Relaxed structures: CdO

In CdO, every Cd atom was replaced by Zn or Hg. Each began in the structure of CdO, and the atoms and the lattice relaxed within its symmetry.

HgO (P63mc), relaxed in PBEsol (Quantum ESPRESSO):
{"group": "P6_3mc", "cell": {"a": 3.801, "c": 5.499}, "sites": [["Hg", "2b", "1/3", "2/3", 0.4823], ["O", "2b", "1/3", "2/3", 0.9204]]}

HgO (P63mc), held on the lattice of CdO, relaxed in PBEsol (Quantum ESPRESSO):
{"group": "P6_3mc", "cell": {"a": 3.635, "c": 5.671}, "sites": [["Hg", "2b", "1/3", "2/3", 0.5003], ["O", "2b", "1/3", "2/3", 0.9024]]}

HgO (P63mc), held on the lattice of CdO, relaxed in r2SCAN (VASP):
{"group": "P6_3mc", "cell": {"a": 3.665, "c": 5.663}, "sites": [["Hg", "2b", "1/3", "2/3", 0.4977], ["O", "2b", "1/3", "2/3", 0.905]]}
